Relaxed structures from a DFT study of Gd on Cd's site in CdSe (P63mc)

They can include metastable forms and reference structures, such as a clean host or a free molecule. Learned potentials proposed many of the starting structures, and made any amorphous part.

A periodic cell (Cd23GdSe24, charge +1), relaxed in r2SCAN+rVV10:
48
Lattice="8.6326 0 -7.0431 -4.3163 7.476 -7.0431 4.3163 7.476 7.0431" pbc="T T T"
Cd 4.317 4.977 -10.553
Cd 2.127 8.703 -10.538
Se 4.319 4.981 -7.914
Se 2.175 8.715 -7.912
Se 6.475 8.745 -7.913
Cd 2.162 6.226 -7.037
Cd 6.423 6.279 -7.017
Cd 0.062 9.984 -7.015
Cd 4.316 9.971 -7.03
Cd 8.637 9.971 -7.03
Cd 6.457 13.636 -7.014
Se 4.328 2.503 -4.401
Se 8.64 2.49 -4.352
Se -2.171 6.23 -4.401
Se 2.169 6.247 -4.398
Se 6.472 6.23 -4.388
Se 0.007 9.969 -4.387
Se 4.32 9.969 -4.396
Se 8.62 9.968 -4.392
Se 6.481 13.704 -4.387
Cd 0.008 5.014 -3.583
Cd 4.311 4.992 -3.518
Cd 8.632 5.027 -3.493
Cd -2.113 8.699 -3.494
Cd 2.17 8.733 -3.514
Cd 6.466 8.724 -3.518
Cd 0.008 12.458 -3.513
Cd 4.324 12.453 -3.519
Se 2.247 1.194 -0.904
Se 4.309 4.976 -0.88
Se 8.61 4.976 -0.869
Se -0.005 5.092 -0.908
Se 2.163 8.744 -0.87
Se 6.445 8.705 -0.873
Se 10.689 8.659 -0.91
Se 4.339 12.446 -0.874
Se -0.003 12.46 -0.874
Gd -0.01 2.493 -0.05
Cd 6.457 6.223 0.01
Cd 2.204 6.278 0.01
Cd 4.316 9.97 0.025
Cd 8.558 9.978 0.009
Cd 2.176 13.636 0.008
Se 2.165 6.212 2.642
Se 6.478 6.211 2.649
Se 4.32 9.968 2.684
Cd 2.138 8.709 3.461
Cd 6.5 8.703 3.464

A periodic cell (Cd23GdSe24, charge -1), relaxed in r2SCAN+rVV10:
48
Lattice="8.6326 0 -7.0431 -4.3163 7.476 -7.0431 4.3163 7.476 7.0431" pbc="T T T"
Cd 2.311 8.764 -10.605
Se 2.15 8.652 -7.957
Se 6.392 8.745 -7.991
Se 4.291 4.915 -7.891
Cd 2.054 6.111 -7.16
Cd 0.038 9.963 -7.061
Cd 4.264 9.962 -7.083
Cd 8.589 9.89 -7.018
Cd 6.425 13.684 -7.008
Cd 6.255 6.366 -6.897
Se 8.698 2.579 -4.556
Se 2.157 6.259 -4.519
Se 4.379 9.988 -4.458
Se 4.429 2.515 -4.36
Se 8.678 9.899 -4.376
Se -0.024 10.068 -4.432
Se 6.508 13.713 -4.363
Se -2.144 6.186 -4.291
Se 6.417 6.282 -4.271
Cd 2.162 8.777 -3.744
Cd 8.68 5.079 -3.576
Cd -2.15 8.734 -3.598
Cd 4.236 5.012 -3.495
Cd 8.634 12.369 -3.501
Cd 4.308 12.467 -3.532
Cd 2.465 1.102 -3.353
Cd 6.497 8.784 -3.388
Se 0.439 2.74 -3.174
Cd 0.086 5.343 -3.193
Se 1.918 8.581 -1.163
Se 10.525 8.567 -1.07
Se 4.233 4.976 -0.858
Se 8.581 4.961 -0.913
Se 4.316 12.177 -0.907
Se 6.305 8.768 -0.767
Se -0.037 12.409 -0.826
Se 2.336 0.927 -0.666
Se -0.126 5.188 -0.537
Gd -0.077 2.379 -0.424
Cd 6.445 6.249 -0.07
Cd 8.562 9.875 0.046
Cd 2.249 13.363 0.119
Cd 2.185 6.316 0.165
Cd 3.977 9.722 0.251
Cd 2.671 9.155 2.533
Se 6.478 6.221 2.613
Se 2.196 6.438 2.781
Cd 4.282 5.063 3.57

A periodic cell (Cd23GdSe24, charge +1), relaxed in r2SCAN+rVV10:
48
Lattice="8.6326 0 -7.0431 -4.3163 7.476 -7.0431 4.3163 7.476 7.0431" pbc="T T T"
Cd 2.139 8.698 -10.566
Se 6.445 8.729 -7.952
Se 4.319 4.958 -7.917
Se 2.166 8.699 -7.94
Cd 2.175 6.227 -7.042
Cd 6.426 6.271 -7.041
Cd 4.301 9.934 -7.017
Cd 8.593 9.945 -7.042
Cd 0.064 9.97 -7.019
Cd 6.426 13.584 -7.016
Se 4.322 2.492 -4.4
Se 8.625 2.484 -4.443
Se -2.182 6.215 -4.394
Se 6.478 6.228 -4.41
Se 2.19 6.254 -4.401
Se 0.008 9.949 -4.391
Se 4.317 9.963 -4.388
Se 8.591 9.956 -4.403
Se 6.47 13.689 -4.388
Cd 0.024 5.03 -3.602
Cd 10.731 8.686 -3.59
Cd 4.328 4.98 -3.533
Cd 8.63 5.006 -3.531
Cd -2.141 8.705 -3.539
Cd 2.175 8.73 -3.485
Cd 6.452 8.708 -3.495
Cd 0.012 12.436 -3.514
Cd 4.332 12.433 -3.478
Cd 8.619 12.434 -3.512
Se 2.255 1.149 -0.892
Se 8.597 4.921 -0.903
Se 4.315 4.955 -0.892
Se 0 5.088 -0.92
Se 10.627 8.61 -0.918
Se 6.41 8.671 -0.855
Se -0.019 12.438 -0.875
Se 2.146 8.739 -0.847
Se 4.348 12.414 -0.839
Gd -0.054 2.446 -0.161
Cd 6.477 6.182 0.013
Cd 2.221 6.26 0.002
Cd 8.518 9.963 0.012
Cd 2.169 13.585 0.02
Cd 4.301 9.941 0.08
Se 2.172 6.19 2.632
Se 6.492 6.18 2.653
Se 4.314 9.95 2.747
Cd 6.515 8.665 3.476

A periodic cell (Cd47GdSe48, charge +1), relaxed in r2SCAN+rVV10:
96
Lattice="0 0 14.0861 12.9489 7.476 0 0 14.9521 0" pbc="T T T"
Cd 6.467 6.225 0.009
Cd 2.209 6.292 0.016
Cd 4.31 9.967 0.011
Cd 8.544 9.981 0.015
Cd 2.18 13.625 0.015
Cd 6.475 13.702 0.01
Cd 10.728 13.767 0.024
Cd 8.627 17.442 0.013
Cd 12.943 17.447 0.01
Cd 4.393 17.459 0.024
Cd 10.762 21.101 0.025
Se 2.156 6.226 2.648
Se 6.476 6.231 2.646
Se 4.315 9.967 2.648
Se 8.636 9.969 2.647
Se 2.155 13.707 2.647
Se 6.471 13.707 2.647
Se 12.948 17.441 2.647
Se 0.001 2.493 2.691
Se 4.316 2.495 2.654
Se 10.794 6.23 2.654
Se 10.787 13.702 2.654
Se 8.633 17.444 2.65
Cd 4.321 4.992 3.532
Cd 8.624 4.979 3.533
Cd 2.157 8.728 3.529
Cd 6.468 8.719 3.529
Cd 0.002 12.451 3.532
Cd 4.32 12.455 3.529
Cd 8.621 12.461 3.532
Cd 6.483 16.192 3.534
Cd 10.789 16.206 3.534
Cd 10.749 8.7 3.563
Cd 12.947 12.509 3.565
Cd 2.202 16.172 3.563
Se 2.153 1.248 6.192
Se -0.001 4.978 6.193
Se 4.314 4.983 6.169
Se 8.628 4.982 6.171
Se 2.155 8.725 6.167
Se 6.472 8.718 6.168
Se 10.795 8.725 6.193
Se 0 12.459 6.169
Se 4.319 12.46 6.167
Se 8.631 12.459 6.169
Se 6.476 16.194 6.172
Se 10.79 16.201 6.171
Cd 2.166 6.238 7.035
Cd 6.473 6.229 7.042
Cd 0 9.968 7.042
Cd 4.316 9.968 7.035
Cd 8.621 9.97 7.036
Cd 2.16 13.694 7.036
Cd 6.474 13.704 7.043
Cd 10.781 13.713 7.036
Cd 4.327 17.447 7.037
Cd 8.631 17.444 7.043
Cd 10.788 21.171 7.035
Cd 0 2.491 7.071
Se 0 2.493 9.741
Se 4.33 2.5 9.684
Se 2.176 6.238 9.684
Se 6.478 6.229 9.685
Se 4.316 9.968 9.678
Se 8.617 9.978 9.684
Se 2.155 13.686 9.685
Se 6.472 13.708 9.687
Se 10.774 13.713 9.684
Se 8.632 17.444 9.686
Se 12.947 17.439 9.685
Se 10.791 21.164 9.682
Cd 0 5.029 10.49
Cd 6.464 8.717 10.548
Cd 10.753 8.7 10.49
Cd 4.324 12.453 10.55
Cd 2.195 16.174 10.492
Cd 4.326 4.987 10.558
Cd 2.159 8.732 10.55
Cd 8.623 12.465 10.558
Cd 6.481 16.194 10.556
Cd 10.787 16.206 10.555
Cd 8.626 19.93 10.555
Cd 12.945 19.924 10.556
Se 4.303 4.976 13.207
Se 8.608 4.972 13.201
Se 2.15 8.748 13.196
Se 6.446 8.706 13.196
Se 10.686 8.661 13.176
Se 4.335 12.448 13.196
Se 8.637 12.453 13.206
Se 12.942 12.577 13.176
Se 2.253 16.139 13.178
Se 6.49 16.181 13.201
Se 10.786 16.22 13.201
Se 12.944 19.944 13.205
Gd 12.943 9.966 14.023

A periodic cell (Cd47GdSe48, charge +1), relaxed in r2SCAN+rVV10:
96
Lattice="0 0 14.0861 12.9489 7.476 0 0 14.9521 0" pbc="T T T"
Cd 6.463 6.224 0.006
Cd 2.216 6.288 0.013
Cd 4.301 9.967 0.009
Cd 8.521 9.987 0.02
Cd 2.176 13.609 0.026
Cd 6.475 13.699 0.006
Cd 10.735 13.767 0.013
Cd 8.62 17.431 0.01
Cd 12.939 17.445 0.006
Cd 4.388 17.459 0.024
Cd 10.746 21.081 0.029
Se 2.157 6.229 2.645
Se 6.477 6.236 2.643
Se 4.314 9.974 2.646
Se 8.635 9.973 2.649
Se 12.941 9.976 2.612
Se 6.469 13.71 2.643
Se 10.789 13.705 2.645
Se 8.63 17.446 2.648
Se 12.946 17.446 2.643
Se 4.31 2.497 2.653
Se 10.791 6.237 2.655
Se 2.15 13.713 2.653
Cd 4.322 4.994 3.529
Cd 8.623 4.982 3.532
Cd 2.155 8.732 3.523
Cd 6.467 8.723 3.528
Cd 10.768 8.715 3.547
Cd 4.318 12.463 3.53
Cd 8.623 12.468 3.525
Cd 12.946 12.497 3.538
Cd 2.173 16.193 3.534
Cd 6.478 16.194 3.531
Cd 10.789 16.206 3.528
Cd 12.946 19.93 3.533
Se 2.135 1.26 6.171
Se 0 4.965 6.174
Se 4.314 4.982 6.164
Se 8.629 4.985 6.168
Se 2.152 8.729 6.16
Se 6.471 8.722 6.165
Se 10.807 8.737 6.182
Se 4.316 12.468 6.167
Se 8.633 12.465 6.161
Se 6.471 16.196 6.168
Se 10.791 16.201 6.165
Se 12.947 19.941 6.169
Cd 4.312 2.489 7.022
Cd 2.159 6.237 7.013
Cd 6.471 6.231 7.031
Cd 10.787 6.232 7.023
Cd 4.313 9.973 7.026
Cd 8.628 9.973 7.017
Cd 2.157 13.712 7.023
Cd 6.476 13.706 7.037
Cd 10.79 13.71 7.021
Cd 8.63 17.444 7.032
Cd 12.946 17.449 7.034
Cd 0.001 2.495 7.105
Se 4.321 2.496 9.671
Se 2.18 6.244 9.665
Se 6.478 6.232 9.675
Se 4.314 9.974 9.67
Se 8.611 9.985 9.667
Se 2.152 13.689 9.673
Se 6.473 13.709 9.681
Se 10.779 13.713 9.67
Se 8.629 17.443 9.675
Se 12.946 17.445 9.678
Se 10.79 21.169 9.671
Se 12.947 9.97 9.774
Cd 0.011 5.047 10.487
Cd 4.326 4.982 10.543
Cd 2.158 8.738 10.543
Cd 6.461 8.72 10.539
Cd 10.731 8.701 10.487
Cd 4.321 12.458 10.545
Cd 2.202 16.164 10.506
Cd 6.477 16.196 10.548
Cd 10.786 16.207 10.541
Cd 8.626 19.929 10.542
Cd 8.628 12.47 10.553
Cd 12.943 19.93 10.553
Se 4.301 4.971 13.194
Se 10.646 8.64 13.172
Se 2.144 8.745 13.19
Se 6.434 8.705 13.188
Se 4.332 12.447 13.192
Se 8.639 12.453 13.2
Se 12.947 12.585 13.172
Se 2.257 16.124 13.186
Se 6.482 16.177 13.193
Se 10.782 16.22 13.189
Se 8.596 19.912 13.191
Se 12.938 19.945 13.202
Gd 12.932 9.964 13.948

A periodic cell (Cd23GdSe24, charge +1), relaxed in HSE06:
48
Lattice="8.6326 0 -7.0431 -4.3163 7.476 -7.0431 4.3163 7.476 7.0431" pbc="T T T"
Cd 4.317 4.978 -10.554
Cd 2.124 8.699 -10.536
Se 4.319 4.979 -7.914
Se 2.176 8.709 -7.913
Se 6.472 8.747 -7.913
Cd 2.162 6.224 -7.037
Cd 6.414 6.286 -7.016
Cd 0.071 9.983 -7.015
Cd 4.314 9.968 -7.03
Cd 8.633 9.971 -7.032
Cd 6.449 13.624 -7.014
Se 4.335 2.508 -4.402
Se -2.173 6.235 -4.401
Se 6.475 6.234 -4.389
Se 2.176 6.251 -4.397
Se 0.009 9.972 -4.387
Se 4.323 9.973 -4.395
Se 8.618 9.973 -4.393
Se 6.482 13.706 -4.387
Se 8.64 2.492 -4.34
Cd 0.011 5.022 -3.59
Cd 4.316 4.995 -3.517
Cd 8.633 5.033 -3.492
Cd -2.106 8.7 -3.493
Cd 2.175 8.737 -3.513
Cd 6.467 8.726 -3.515
Cd 0.013 12.459 -3.51
Cd 4.328 12.452 -3.516
Se 2.26 1.184 -0.909
Se 4.305 4.973 -0.877
Se 8.604 4.971 -0.869
Se -0.008 5.107 -0.912
Se 10.672 8.649 -0.914
Se 2.159 8.748 -0.869
Se 6.438 8.702 -0.871
Se 4.339 12.442 -0.872
Se -0.007 12.46 -0.871
Gd -0.013 2.488 -0.059
Cd 6.456 6.22 0.01
Cd 2.209 6.284 0.009
Cd 4.314 9.968 0.029
Cd 8.546 9.979 0.008
Cd 2.178 13.625 0.008
Se 2.168 6.21 2.641
Se 6.484 6.211 2.649
Se 4.322 9.97 2.695
Cd 2.133 8.707 3.453
Cd 6.51 8.701 3.456

A periodic cell (Cd23GdSe24, net moment 1 μB), relaxed in HSE06:
48
Lattice="8.6326 0 -7.0431 -4.3163 7.476 -7.0431 4.3163 7.476 7.0431" pbc="T T T"
Cd 4.316 4.978 -10.546
Cd 2.128 8.697 -10.539
Se 4.315 4.979 -7.909
Se 2.178 8.715 -7.912
Se 6.478 8.746 -7.916
Cd 2.159 6.227 -7.031
Cd 6.414 6.283 -7.013
Cd 0.064 9.979 -7.005
Cd 4.32 9.971 -7.028
Cd 8.638 9.972 -7.023
Cd 6.448 13.632 -7.01
Se 4.331 2.503 -4.395
Se 8.64 2.483 -4.373
Se -2.172 6.232 -4.393
Se 2.171 6.25 -4.393
Se 6.47 6.227 -4.387
Se 0.013 9.973 -4.378
Se 4.322 9.966 -4.394
Se 8.622 9.968 -4.385
Se 6.482 13.699 -4.385
Cd 0.009 5.02 -3.575
Cd 4.31 4.992 -3.51
Cd 8.633 5.022 -3.503
Cd -2.112 8.706 -3.497
Cd 2.173 8.735 -3.502
Cd 6.467 8.722 -3.514
Cd 4.328 12.449 -3.511
Cd 0.014 12.463 -3.502
Se 2.256 1.183 -0.895
Se 4.306 4.969 -0.872
Se 8.604 4.973 -0.879
Se -0.007 5.1 -0.9
Se 2.162 8.739 -0.859
Se 6.44 8.699 -0.87
Se 10.685 8.661 -0.893
Se 4.34 12.44 -0.867
Se -0.008 12.459 -0.865
Gd -0.002 2.494 -0.071
Cd 6.454 6.22 0.021
Cd 2.206 6.273 0.027
Cd 4.315 9.967 0.038
Cd 8.545 9.979 0.02
Cd 2.175 13.626 0.02
Se 2.17 6.216 2.658
Se 6.486 6.21 2.657
Se 4.323 9.97 2.699
Cd 2.137 8.712 3.481
Cd 6.505 8.702 3.476

A periodic cell (Cd23GdSe24, charge -1), relaxed in HSE06:
48
Lattice="8.6326 0 -7.0431 -4.3163 7.476 -7.0431 4.3163 7.476 7.0431" pbc="T T T"
Cd 2.304 8.757 -10.608
Se 2.155 8.658 -7.961
Se 6.388 8.741 -7.992
Se 4.282 4.916 -7.888
Cd 2.055 6.117 -7.151
Cd 0.044 9.964 -7.056
Cd 4.268 9.97 -7.082
Cd 8.583 9.893 -7.032
Cd 6.42 13.684 -7.008
Cd 6.262 6.356 -6.911
Se 8.695 2.572 -4.554
Se 2.162 6.261 -4.507
Se 4.374 9.98 -4.453
Se 4.425 2.51 -4.354
Se 8.674 9.911 -4.388
Se -0.023 10.067 -4.432
Se 6.504 13.707 -4.359
Se -2.138 6.196 -4.29
Se 6.414 6.274 -4.286
Cd 2.16 8.773 -3.733
Cd 8.675 5.072 -3.58
Cd -2.15 8.743 -3.602
Cd 4.238 5.006 -3.491
Cd 8.637 12.373 -3.499
Cd 4.313 12.453 -3.526
Cd 2.449 1.112 -3.353
Cd 6.503 8.774 -3.397
Se 0.413 2.727 -3.156
Cd 0.09 5.328 -3.201
Se 1.909 8.581 -1.163
Se 10.55 8.579 -1.035
Se 4.233 4.971 -0.854
Se 8.575 4.967 -0.913
Se 4.313 12.201 -0.9
Se 6.314 8.767 -0.777
Se -0.037 12.418 -0.821
Se 2.344 0.94 -0.675
Se -0.113 5.193 -0.557
Gd -0.065 2.394 -0.432
Cd 6.435 6.249 -0.061
Cd 8.565 9.876 0.049
Cd 2.239 13.38 0.126
Cd 2.184 6.322 0.154
Cd 3.979 9.73 0.234
Cd 2.66 9.129 2.531
Se 6.491 6.22 2.624
Se 2.2 6.408 2.768
Cd 4.296 5.06 3.574

A periodic cell (Cd23GdSe24, charge +1), relaxed in DD-RSH-CAM:
48
Lattice="8.6326 0 -7.0431 -4.3163 7.476 -7.0431 4.3163 7.476 7.0431" pbc="T T T"
Cd 4.316 4.978 -10.554
Cd 2.125 8.699 -10.535
Se 4.32 4.978 -7.914
Se 2.177 8.709 -7.912
Se 6.472 8.748 -7.913
Cd 2.164 6.224 -7.037
Cd 6.414 6.287 -7.017
Cd 0.072 9.983 -7.015
Cd 4.314 9.968 -7.029
Cd 8.633 9.972 -7.032
Cd 6.448 13.623 -7.014
Se 4.336 2.509 -4.403
Se -2.174 6.235 -4.402
Se 6.475 6.233 -4.389
Se 2.176 6.252 -4.397
Se 0.008 9.972 -4.387
Se 4.323 9.973 -4.395
Se 8.617 9.973 -4.393
Se 6.483 13.707 -4.387
Se 8.64 2.492 -4.34
Cd 0.01 5.023 -3.591
Cd 4.316 4.995 -3.517
Cd 8.632 5.033 -3.491
Cd -2.107 8.7 -3.492
Cd 2.175 8.737 -3.513
Cd 6.466 8.725 -3.515
Cd 0.013 12.458 -3.51
Cd 4.328 12.452 -3.516
Se 2.261 1.184 -0.909
Se 4.304 4.972 -0.877
Se 8.603 4.97 -0.869
Se -0.008 5.108 -0.913
Se 10.671 8.648 -0.914
Se 2.159 8.75 -0.868
Se 6.437 8.701 -0.871
Se 4.34 12.441 -0.871
Se -0.007 12.462 -0.87
Gd -0.012 2.488 -0.062
Cd 6.455 6.219 0.009
Cd 2.209 6.285 0.008
Cd 4.314 9.968 0.032
Cd 8.545 9.978 0.007
Cd 2.179 13.625 0.007
Se 2.168 6.208 2.641
Se 6.484 6.21 2.649
Se 4.322 9.97 2.699
Cd 2.131 8.706 3.451
Cd 6.512 8.701 3.455

A periodic cell (Cd23GdSe24, net moment 1 μB), relaxed in DD-RSH-CAM:
48
Lattice="8.6326 0 -7.0431 -4.3163 7.476 -7.0431 4.3163 7.476 7.0431" pbc="T T T"
Cd 4.317 4.977 -10.547
Cd 2.129 8.698 -10.537
Se 4.314 4.976 -7.91
Se 2.179 8.709 -7.914
Se 6.472 8.749 -7.916
Cd 2.159 6.226 -7.031
Cd 6.405 6.29 -7.013
Cd 0.075 9.979 -7.005
Cd 4.315 9.968 -7.026
Cd 8.633 9.97 -7.025
Cd 6.44 13.619 -7.011
Se 4.336 2.509 -4.393
Se 8.638 2.488 -4.373
Se -2.173 6.236 -4.392
Se 6.475 6.231 -4.387
Se 2.178 6.254 -4.392
Se 0.014 9.975 -4.378
Se 4.325 9.971 -4.393
Se 8.621 9.97 -4.386
Se 6.483 13.703 -4.384
Cd 0.013 5.026 -3.581
Cd 4.316 4.996 -3.508
Cd 8.633 5.024 -3.5
Cd -2.11 8.708 -3.497
Cd 2.177 8.738 -3.501
Cd 6.467 8.724 -3.51
Cd 4.331 12.448 -3.506
Cd 0.02 12.462 -3.502
Se 2.267 1.176 -0.898
Se 4.299 4.967 -0.87
Se 8.599 4.967 -0.876
Se -0.012 5.112 -0.902
Se 2.16 8.744 -0.858
Se 6.434 8.695 -0.868
Se 10.672 8.653 -0.893
Se 4.339 12.435 -0.863
Se -0.011 12.458 -0.863
Gd -0.002 2.49 -0.087
Cd 6.452 6.214 0.016
Cd 2.209 6.28 0.026
Cd 4.314 9.963 0.047
Cd 8.534 9.979 0.019
Cd 2.177 13.616 0.019
Se 2.172 6.214 2.658
Se 6.491 6.21 2.654
Se 4.326 9.971 2.714
Cd 2.135 8.711 3.473
Cd 6.514 8.7 3.468

A periodic cell (Cd23GdSe24, charge -1), relaxed in DD-RSH-CAM:
48
Lattice="8.6326 0 -7.0431 -4.3163 7.476 -7.0431 4.3163 7.476 7.0431" pbc="T T T"
Cd 2.306 8.758 -10.608
Se 2.155 8.657 -7.96
Se 6.389 8.742 -7.994
Se 4.284 4.915 -7.888
Cd 2.056 6.116 -7.154
Cd 0.044 9.964 -7.056
Cd 4.268 9.97 -7.083
Cd 8.584 9.892 -7.032
Cd 6.418 13.683 -7.011
Cd 6.26 6.358 -6.909
Se 8.696 2.572 -4.559
Se 2.162 6.261 -4.512
Se 4.376 9.98 -4.455
Se 4.427 2.509 -4.356
Se 8.671 9.909 -4.386
Se -0.023 10.069 -4.433
Se 6.505 13.709 -4.36
Se -2.139 6.195 -4.288
Se 6.412 6.274 -4.283
Cd 2.16 8.774 -3.739
Cd 8.674 5.071 -3.581
Cd -2.15 8.744 -3.604
Cd 4.235 5.005 -3.492
Cd 8.636 12.372 -3.499
Cd 4.313 12.452 -3.529
Cd 2.451 1.112 -3.352
Cd 6.502 8.772 -3.395
Se 0.421 2.734 -3.158
Cd 0.092 5.335 -3.196
Se 1.908 8.579 -1.169
Se 10.55 8.579 -1.043
Se 4.231 4.971 -0.854
Se 8.573 4.966 -0.915
Se 4.314 12.199 -0.905
Se 6.313 8.768 -0.775
Se -0.037 12.419 -0.82
Se 2.345 0.936 -0.67
Se -0.113 5.194 -0.548
Gd -0.064 2.393 -0.432
Cd 6.433 6.249 -0.062
Cd 8.565 9.876 0.047
Cd 2.24 13.375 0.128
Cd 2.185 6.323 0.159
Cd 3.978 9.732 0.233
Cd 2.656 9.128 2.549
Se 6.49 6.22 2.621
Se 2.199 6.408 2.775
Cd 4.296 5.061 3.575
